Relaxed structures: PdAu

In PdAu, one Au atom in 16 was replaced by Ga or Ag. All runs used one cell of 32 atoms, in which the atoms and the lattice relaxed.

PdAu (R-3m), relaxed in LAK (VASP):
{"group": "R-3m", "cell": {"a": 2.943, "c": 14.165}, "sites": [["Au", "3a", 0, 0, 0], ["Pd", "3b", 0, 0, 0.5]]}

Ga substituting for Au in PdAu (R-3m), 1 in 16, relaxed in PBEsol (VASP):
{"group": "R-3m", "cell": {"a": 11.3, "c": 13.571}, "sites": [["Au", "9e", 0, 0.5, 0], ["Au", "18f", 0, 0.2495, 0], ["Au", "18h", 0.0831, 0.1662, 0.6676], ["Ga", "3a", 0, 0, 0], ["Pd", "3b", 0, 0, 0.5], ["Pd", "9d", 0, 0.5, 0.5], ["Pd", "18g", 0, 0.25, 0.5], ["Pd", "18h", 0.082, 0.1639, 0.1625]]}

Ga substituting for Au in PdAu (R-3m), 1 in 16, relaxed in LAK (VASP):
{"group": "R-3m", "cell": {"a": 11.807, "c": 13.976}, "sites": [["Au", "9e", 0, 0.5, 0], ["Au", "18f", 0, 0.2508, 0], ["Au", "18h", 0.0828, 0.1656, 0.6684], ["Ga", "3a", 0, 0, 0], ["Pd", "3b", 0, 0, 0.5], ["Pd", "9d", 0, 0.5, 0.5], ["Pd", "18g", 0, 0.2498, 0.5], ["Pd", "18h", 0.0814, 0.1628, 0.1598]]}

Ag substituting for Au in PdAu (R-3m), 1 in 16, relaxed in PBEsol (VASP):
{"group": "R-3m", "cell": {"a": 11.279, "c": 13.69}, "sites": [["Ag", "3a", 0, 0, 0], ["Au", "9e", 0, 0.5, 0], ["Au", "18f", 0, 0.2491, 0], ["Au", "18h", 0.0834, 0.1669, 0.6666], ["Pd", "3b", 0, 0, 0.5], ["Pd", "9d", 0, 0.5, 0.5], ["Pd", "18g", 0, 0.2502, 0.5], ["Pd", "18h", 0.0833, 0.1665, 0.1668]]}

Ag substituting for Au in PdAu (R-3m), 1 in 16, relaxed in LAK (VASP):
{"group": "R-3m", "cell": {"a": 11.768, "c": 14.162}, "sites": [["Ag", "3a", 0, 0, 0], ["Au", "9e", 0, 0.5, 0], ["Au", "18f", 0, 0.249, 0], ["Au", "18h", 0.0835, 0.1669, 0.6665], ["Pd", "3b", 0, 0, 0.5], ["Pd", "9d", 0, 0.5, 0.5], ["Pd", "18g", 0, 0.2503, 0.5], ["Pd", "18h", 0.0834, 0.1668, 0.1671]]}
